Relaxed structures: MoReS4

In MoReS4, every S atom was replaced by Se or Te. Each began in the structure of MoReS4, and the atoms and the lattice relaxed within its symmetry.

MoReS4 (R3m), unstable to distortion according to a learned potential, relaxed in rev-vdW-DF2 (VASP):
{"group": "R3m", "cell": {"a": 3.175, "c": 36.433}, "sites": [["Mo", "3a", 0, 0, 0.5002], ["Re", "3a", 0, 0, 0.0001], ["S", "3a", 0, 0, 0.2905], ["S", "3a", 0, 0, 0.376], ["S", "3a", 0, 0, 0.7905], ["S", "3a", 0, 0, 0.8766]]}

MoReSe4 (R3m), held on the lattice of MoReS4, relaxed in rev-vdW-DF2 (VASP):
{"group": "R3m", "cell": {"a": 3.174, "c": 36.454}, "sites": [["Mo", "3a", 0, 0, 0.5001], ["Re", "3a", 0, 0, 0.0005], ["Se", "3a", 0, 0, 0.2859], ["Se", "3a", 0, 0, 0.3806], ["Se", "3a", 0, 0, 0.7868], ["Se", "3a", 0, 0, 0.8802]]}
